Crystal record: Hf3Zr2B4N (R3m)

This crystal was built from Hf3Zr2C4N (R3m; itself made from HfC by substitution) by replacing C by B.

How was it computed?
Structure relaxed by PBEsol in the program Quantum ESPRESSO. Relaxed separately: the machine-learned potential SevenNet-l3i5.

Computing times, on virtual CPUs of a shared server
Method | k-points | One run
PBEsol (Quantum ESPRESSO) | 11×11×11 | 9.3 min on 8 CPUs
SevenNet-l3i5 | n/a | under 1 s on 1 CPU
One run is the wall time to compute the 10-atom cell from scratch, at fixed geometry with those k-points, plus any analysis of its bands, orbitals and charges, which differs between methods.

The density of states is a broadened average over interpolated bands, and can be 20% or more from the value at the Fermi level itself.

What does the calculation predict?
Property | Method and value
Formation energy (eV/atom) | PBEsol gives −0.762, SevenNet-l3i5 gives −0.714
Volume per atom (Å³) | PBEsol gives 13.43, SevenNet-l3i5 gives 13.84
Bulk modulus (GPa) | SevenNet-l3i5 gives 194
Density of states at E_F (states/eV per atom) | PBEsol gives 0.36

It has no band gap in PBEsol, and the states at the Fermi level are mainly B p and Hf d.

What is known of its stability?
At 0 K, SevenNet-l3i5 finds no imaginary vibration in a supercell of 40 atoms.

Where are the atoms?
The crystal is trigonal, R3m (No. 160, hexagonal axes), with a = 3.343 Å, c = 41.638 Å. Its sites are B 3a (0, 0, 0.2984), 3a (0, 0, 0.5014), 3a (0, 0, 0.1014), 3a (0, 0, 0.6998); N 3a (0, 0, 0.8989); Zr 3a (0, 0, 0.9983), 3a (0, 0, 0.5969); Hf 3a (0, 0, 0.2021), 3a (0, 0, 0.8022), 3a (0, 0, 0.4007).